Relaxed structures: GaAl2As3

One point defect at a time was put into strained GaAl2As3: Al vacancy (site 1 of 2); Ga vacancy; As vacancy (next to 3 Al and 1 Ga). The perfect cell has 54 atoms. Its lattice was held, and the atoms relaxed.

GaAl2As3 (P3m1), under +1% of biaxial strain in the (0001) plane ({111} on the underlying cubic axes), relaxed in PBEsol:
{"group": "P3m1", "cell": {"a": 4.05, "c": 9.766}, "sites": [["Al", "1b", "1/3", "2/3", 0.3342], ["Al", "1c", "2/3", "1/3", 0.6679], ["As", "1a", 0, 0, 0.749], ["As", "1b", "1/3", "2/3", 0.0827], ["As", "1c", "2/3", "1/3", 0.4158], ["Ga", "1a", 0, 0, 0.0004]]}

A neutral Al vacancy (site 1 of 2) in GaAl2As3 (P3m1), under +1% of biaxial strain in the (0001) plane ({111} on the underlying cubic axes), 54-atom cell, spin-polarized, relaxed in PBEsol:
{"group": "R3m", "cell": {"a": 12.151, "c": 29.299}, "sites": [["Al", "3a", 0, 0, 0.1111], ["Al", "3a", 0, 0, 0.4439], ["Al", "9b", 0.2197, 0.1098, 0.6689], ["Al", "9b", 0.2215, 0.4431, 0.9993], ["Al", "9b", 0.2222, 0.4443, 0.6663], ["Al", "18c", 0.0039, 0.3363, 0.4441], ["As", "3a", 0, 0, 0.1954], ["As", "3a", 0, 0, 0.5281], ["As", "3a", 0, 0, 0.8496], ["As", "9b", 0.11, 0.555, 0.9733], ["As", "9b", 0.1102, 0.2203, 0.9714], ["As", "9b", 0.1108, 0.2216, 0.6395], ["As", "9b", 0.2106, 0.1053, 0.7529], ["As", "9b", 0.2221, 0.4441, 0.0834], ["As", "9b", 0.2222, 0.4444, 0.7505], ["As", "18c", 0.0004, 0.3341, 0.5281], ["Ga", "9b", 0.1071, 0.2142, 0.8867], ["Ga", "9b", 0.1102, 0.5551, 0.8894], ["Ga", "9b", 0.1109, 0.5555, 0.2222]]}

A neutral Ga vacancy in GaAl2As3 (P3m1), under +1% of biaxial strain in the (0001) plane ({111} on the underlying cubic axes), 54-atom cell, spin-polarized, relaxed in PBEsol:
{"group": "R3m", "cell": {"a": 12.151, "c": 29.299}, "sites": [["Al", "9b", 0.1066, 0.2132, 0.1089], ["Al", "9b", 0.1104, 0.5552, 0.1109], ["Al", "9b", 0.1107, 0.5553, 0.4441], ["Al", "9b", 0.2207, 0.1103, 0.8905], ["Al", "9b", 0.2217, 0.4435, 0.2215], ["Al", "9b", 0.2222, 0.4444, 0.8886], ["As", "3a", 0, 0, 0.0732], ["As", "3a", 0, 0, 0.4174], ["As", "3a", 0, 0, 0.7505], ["As", "9b", 0.1104, 0.2209, 0.1938], ["As", "9b", 0.1105, 0.5552, 0.1951], ["As", "9b", 0.1109, 0.2217, 0.8617], ["As", "9b", 0.2121, 0.1061, 0.9746], ["As", "9b", 0.2221, 0.1111, 0.639], ["As", "9b", 0.2221, 0.4443, 0.9727], ["As", "18c", 0.0005, 0.3327, 0.0839], ["Ga", "3a", 0, 0, 0.3336], ["Ga", "3a", 0, 0, 0.6667], ["Ga", "18c", 0.0039, 0.3363, 0.6668]]}

A neutral As vacancy (next to 3 Al and 1 Ga) in GaAl2As3 (P3m1), under +1% of biaxial strain in the (0001) plane ({111} on the underlying cubic axes), 54-atom cell, spin-polarized, relaxed in PBEsol:
{"group": "R3m", "cell": {"a": 12.151, "c": 29.299}, "sites": [["Al", "9b", 0.1078, 0.2157, 0.7722], ["Al", "9b", 0.1104, 0.2208, 0.444], ["Al", "9b", 0.1107, 0.5553, 0.7784], ["Al", "9b", 0.2171, 0.1086, 0.5586], ["Al", "9b", 0.221, 0.4421, 0.8865], ["Al", "9b", 0.2213, 0.1106, 0.8878], ["As", "3a", 0, 0, 0.0846], ["As", "3a", 0, 0, 0.4152], ["As", "9b", 0.1069, 0.5535, 0.8626], ["As", "9b", 0.109, 0.218, 0.8574], ["As", "9b", 0.1108, 0.2215, 0.5285], ["As", "9b", 0.2114, 0.1057, 0.6438], ["As", "9b", 0.2214, 0.4428, 0.9706], ["As", "9b", 0.2221, 0.111, 0.972], ["As", "18c", 0.0003, 0.3326, 0.4162], ["Ga", "3a", 0, 0, 0.3306], ["Ga", "3a", 0, 0, 0.6911], ["Ga", "3a", 0, 0, 0.9999], ["Ga", "18c", 0.0002, 0.3351, 0.9989]]}
